Relaxed structures: ZrIrPdAl

In ZrIrPdAl, one Zr atom in 8 was replaced by Ti or Ta. All runs used one cell of 32 atoms, in which the atoms and the lattice relaxed.

Ti substituting for Zr in ZrIrPdAl (F-43m), 1 in 8, relaxed in r2SCAN (VASP):
{"group": "F-43m", "cell": {"a": 12.701}, "sites": [["Al", "4c", 0.25, 0.25, 0.25], ["Al", "4d", 0.25, 0.25, 0.75], ["Al", "24f", 0, 0, 0.2484], ["Ir", "16e", 0.1218, 0.1218, 0.1218], ["Ir", "16e", 0.1256, 0.1256, 0.6256], ["Pd", "16e", 0.1193, 0.1193, 0.8807], ["Pd", "16e", 0.1264, 0.1264, 0.3736], ["Ti", "4a", 0, 0, 0], ["Zr", "4b", 0, 0, 0.5], ["Zr", "24g", 0.0011, 0.25, 0.75]]}

Ti substituting for Zr in ZrIrPdAl (F-43m), 1 in 8, relaxed in PBEsol (VASP):
{"group": "F-43m", "cell": {"a": 12.635}, "sites": [["Al", "4c", 0.25, 0.25, 0.25], ["Al", "4d", 0.25, 0.25, 0.75], ["Al", "24f", 0, 0, 0.2488], ["Ir", "16e", 0.1217, 0.1217, 0.1217], ["Ir", "16e", 0.1255, 0.1255, 0.6255], ["Pd", "16e", 0.1193, 0.1193, 0.8807], ["Pd", "16e", 0.1264, 0.1264, 0.3736], ["Ti", "4a", 0, 0, 0], ["Zr", "4b", 0, 0, 0.5], ["Zr", "24g", 0.0011, 0.25, 0.75]]}

Ta substituting for Zr in ZrIrPdAl (F-43m), 1 in 8, relaxed in r2SCAN (VASP):
{"group": "F-43m", "cell": {"a": 12.731}, "sites": [["Al", "4c", 0.25, 0.25, 0.25], ["Al", "4d", 0.25, 0.25, 0.75], ["Al", "24f", 0, 0, 0.2499], ["Ir", "16e", 0.1195, 0.1195, 0.1195], ["Ir", "16e", 0.1245, 0.1245, 0.6245], ["Pd", "16e", 0.1242, 0.1242, 0.8758], ["Pd", "16e", 0.1279, 0.1279, 0.3721], ["Ta", "4a", 0, 0, 0], ["Zr", "4b", 0, 0, 0.5], ["Zr", "24g", 0.0002, 0.25, 0.75]]}

Ta substituting for Zr in ZrIrPdAl (F-43m), 1 in 8, relaxed in PBEsol (VASP):
{"group": "F-43m", "cell": {"a": 12.666}, "sites": [["Al", "4c", 0.25, 0.25, 0.25], ["Al", "4d", 0.25, 0.25, 0.75], ["Al", "24f", 0, 0, 0.2502], ["Ir", "16e", 0.1198, 0.1198, 0.1198], ["Ir", "16e", 0.1245, 0.1245, 0.6245], ["Pd", "16e", 0.1241, 0.1241, 0.8759], ["Pd", "16e", 0.1278, 0.1278, 0.3722], ["Ta", "4a", 0, 0, 0], ["Zr", "4b", 0, 0, 0.5], ["Zr", "24g", 0.0002, 0.25, 0.75]]}
